Crystal record: Mo7Ag (P4/mmm)

The starting structure is that of Mo (Im-3m), with 1/8 of the Mo replaced by Ag in one ordered arrangement.

Method
Structure relaxed by r2SCAN in our DFT code. Also run on that structure: the hybrid HSE06 (our DFT code). Relaxed separately: PBEsol (our DFT code) and the machine-learned potential MACE-MPA-0.

Computing times, on virtual CPUs of a shared Intel Xeon server
Method | k-points | One run
r2SCAN (our DFT code) | 6×6×12 | 84 s on 1 CPU
r2SCAN (VASP) | 6×6×12 | not given
PBEsol (our DFT code) | 6×6×12 | 63 s on 1 CPU
LAK (VASP) | 6×6×12 | not given
mBEEF (VASP) | 6×6×12 | not given
HISS (our DFT code) | 5×5×10 | 77 s on 6 CPUs
HSE06 (our DFT code) | 5×5×10 | 67 s on 6 CPUs
MACE-MPA-0 | n/a | under 1 s on 1 CPU
One run is the wall time to compute the 8-atom cell from scratch, at fixed geometry with those k-points, plus any analysis of its bands, orbitals and charges, which differs between methods.

HSE06 tends to make a metal's bands too wide and its moments too large, so a GGA is often nearer to measurement. The density of states is a broadened average over interpolated bands, and can be 20% or more from the value at the Fermi level itself.

Properties
Property | r2SCAN | HSE06 | PBEsol | MACE-MPA-0
Formation energy (eV/atom) | 0.274 | n/a | 0.245 | 0.250
Volume per atom (Å³) | 15.84 | n/a | 15.52 | 16.03
Bulk modulus (GPa) | n/a | n/a | 254 | 235
Density of states at E_F (states/eV per atom) | 0.80 | 0.66 | 0.83 | n/a
Shear modulus (GPa) | n/a | n/a | 99 | 70
Debye temperature from elasticity (K) | n/a | n/a | 413 | 350
Highest phonon at Γ (cm⁻¹) | n/a | n/a | 278 | 217

It has no band gap in r2SCAN, and the states at the Fermi level are mainly Mo d. It has none in HISS or HSE06 either.

Stability
At 0 K, PBEsol finds an imaginary vibration in a supercell of 128 atoms, which may only come from too few k-points. In r2SCAN it is unstable against its elements.

Structure
data_Mo7Ag
_symmetry_space_group_name_H-M 'P4/mmm'
_symmetry_Int_Tables_number 123
_cell_length_a 6.3
_cell_length_b 6.3
_cell_length_c 3.192
_cell_angle_alpha 90
_cell_angle_beta 90
_cell_angle_gamma 90
loop_
_atom_site_label
_atom_site_fract_x
_atom_site_fract_y
_atom_site_fract_z
Mo1 0.2586 0.2586 0
Mo2 0.5 0.5 0.5
Mo3 0 0.5 0.5
Ag1 0 0 0.5